Computed properties of In3Ga2Sb2As3 (R3m)

This crystal was derived from In3Ga2P2As3 (R3m; itself made from InAs by substitution) by replacing P by Sb.

How was it computed?
We optimised the atoms and lattice with plane-wave PBE in VASP, keeping the symmetry. For comparison we relaxed it with the machine-learned potential SevenNet-0.

Computing times, on virtual CPUs of a shared server
Method | k-points | One run
PBE (VASP) | 7×7×7 | 5.3 min on 2 CPUs
r2SCAN+D3(BJ) (VASP) | 7×7×7 | 42 min on 4 CPUs
SevenNet-0 | n/a | under 1 s on 1 CPU
One run is the wall time to compute the 10-atom cell from scratch, at fixed geometry with those k-points, plus any analysis of its bands, orbitals and charges, which differs between methods.

Where are the atoms?
The crystal is trigonal, R3m (No. 160, hexagonal axes), with a = 4.385 Å, c = 53.857 Å. Its sites are Sb 3a (0, 0, 0.0039), 3a (0, 0, 0.1965); Ga 3a (0, 0, 0.8464), 3a (0, 0, 0.0539); As 3a (0, 0, 0.5997), 3a (0, 0, 0.8002), 3a (0, 0, 0.4003); In 3a (0, 0, 0.6492), 3a (0, 0, 0.2497), 3a (0, 0, 0.4503).

What does the calculation predict?
Formation energy (eV/atom): PBE gives −0.182, SevenNet-0 gives −0.191
Volume per atom (Å³): PBE gives 29.90, SevenNet-0 gives 29.79
Bulk modulus (GPa): SevenNet-0 gives 42

It has no band gap in PBE.

What is known of its stability?
At 0 K, SevenNet-0 finds no imaginary vibration in a supercell of 40 atoms.